Crystal record: Ti3Pt3Ge2Pb (I-4m2)

This crystal was modelled from Ti3Pt3Ge2Si (I-4m2; itself made from TiPtGe by substitution) by replacing Si by Pb.

Method
We optimised the atoms and lattice with plane-wave r2SCAN in our DFT code, keeping the symmetry. We then ran the hybrid HSE06 (our DFT code) on the result. For comparison we relaxed it with PBEsol (our DFT code).

Computing times, on virtual CPUs of a shared AMD EPYC server
Method | k-points | One run
r2SCAN (our DFT code) | 6×6×6 | 67 s on 1 CPU
PBEsol (our DFT code) | 6×6×6 | 47 s on 1 CPU
mBJ (VASP) | 6×6×6 | not given
TASK (VASP) | 6×6×6 | not given
HSE06 (our DFT code) | 4×4×4 | 63 s on 2 CPUs
HSEsol (our DFT code) | 4×4×4 | 61 s on 2 CPUs
One run is the wall time to compute the 9-atom cell from scratch, at fixed geometry with those k-points, plus any analysis of its bands, orbitals and charges, which differs between methods.

Spin-orbit coupling is left out of the properties listed below, though the crystal holds Pb and Pt.

Structure
The crystal is tetragonal (I-4m2). Its primitive cell in JSON:
{"lattice_angstrom": [[0.0, -4.2839, 0.0], [-4.2839, 0.0, 0.0], [2.1419, -2.1419, -9.1114]], "species": ["Pb", "Ti", "Ti", "Ti", "Ge", "Ge", "Pt", "Pt", "Pt"], "fractional": [[0.0, 0.0, 0.0], [0.828, 0.172, 0.344], [0.172, 0.828, 0.656], [0.5, 0.5, 0.0], [0.668, 0.332, 0.6639], [0.332, 0.668, 0.3361], [0.092, 0.408, 0.8159], [0.408, 0.092, 0.1841], [0.75, 0.75, 0.5]]}

Properties
Property | Method and value
Band gap (eV) | r2SCAN gives 1.00, HSE06 gives 1.29, PBEsol gives 0.85
Formation energy (eV/atom) | r2SCAN gives −0.846, PBEsol gives −0.752
Volume per atom (Å³) | r2SCAN gives 18.58, PBEsol gives 18.31
Bulk modulus (GPa) | PBEsol gives 156

In r2SCAN the gap is indirect; the valence edge is mainly Ti d; the conduction edge is mainly Ti d.

Stability
At 0 K, r2SCAN finds no imaginary vibration at the zone centre.